Computed properties of Au4SbAs (P4mm)

Au4SbAs was derived from Cu4SbAs (P4mm; itself made from Cu2Sb by substitution) by replacing Cu by Au.

Structure relaxed by PBE in the program GPAW.

Computing times, on virtual CPUs of a shared server
Method | k-points | One run
PBE (GPAW) | 9×9×6 | 2.7 min on 2 CPUs
r2SCAN (VASP) | 9×9×6 | not given
One run is the wall time to compute the 6-atom cell from scratch, at fixed geometry with those k-points, plus any analysis of its bands, orbitals and charges, which differs between methods.

A machine-learned potential finds that this structure, once disturbed, distorts and gains at least 69 meV per atom. The density of states is a broadened average over interpolated bands, and can be 20% or more from the value at the Fermi level itself.

The crystal is tetragonal, P4mm (No. 99), with a = 4.328 Å, c = 6.644 Å. Its sites are Au 2c (0, 1/2, 0.006), 1b (1/2, 1/2, 0.694), 1a (0, 0, 0.295); As 1b (1/2, 1/2, 0.299); Sb 1a (0, 0, 0.700).

Method | Formation energy (eV/atom) | Volume per atom (Å³) | Density of states at E_F (states/eV per atom)
PBE | 0.100 | 20.74 | 0.43

It has no band gap in PBE. Local-orbital optB88-vdW in the program SIESTA has no result, as it relaxes the crystal to another structure. The machine-learned potential PET-MAD-S 1.6 has no result, as it relaxes the crystal to another structure.

In PBE it is unstable against its elements.